Relaxed structures: RbI

Biaxial strain was applied to RbI in the (001) plane. Positive strain is tensile. The atoms and the rest of the lattice relaxed, so that the only stress is the imposed one.

RbI (Pm-3m), -2% biaxial strain in the (001) plane, relaxed in PBEsol (GPAW):
{"group": "P4/mmm", "cell": {"a": 4.265, "c": 4.388}, "sites": [["I", "1d", 0.5, 0.5, 0.5], ["Rb", "1a", 0, 0, 0]]}

RbI (Pm-3m), -1% biaxial strain in the (001) plane, relaxed in PBEsol (GPAW):
{"group": "P4/mmm", "cell": {"a": 4.309, "c": 4.369}, "sites": [["I", "1d", 0.5, 0.5, 0.5], ["Rb", "1a", 0, 0, 0]]}

RbI (Pm-3m), +1% biaxial strain in the (001) plane, relaxed in PBEsol (GPAW):
{"group": "P4/mmm", "cell": {"a": 4.396, "c": 4.337}, "sites": [["I", "1d", 0.5, 0.5, 0.5], ["Rb", "1a", 0, 0, 0]]}

RbI (Pm-3m), +2% biaxial strain in the (001) plane, relaxed in PBEsol (GPAW):
{"group": "P4/mmm", "cell": {"a": 4.439, "c": 4.324}, "sites": [["I", "1d", 0.5, 0.5, 0.5], ["Rb", "1a", 0, 0, 0]]}

RbI (Pm-3m), +2% biaxial strain in the (001) plane, other dimensions held, relaxed in PBEsol (GPAW):
{"group": "P4/mmm", "cell": {"a": 4.439, "c": 4.352}, "sites": [["I", "1d", 0.5, 0.5, 0.5], ["Rb", "1a", 0, 0, 0]]}
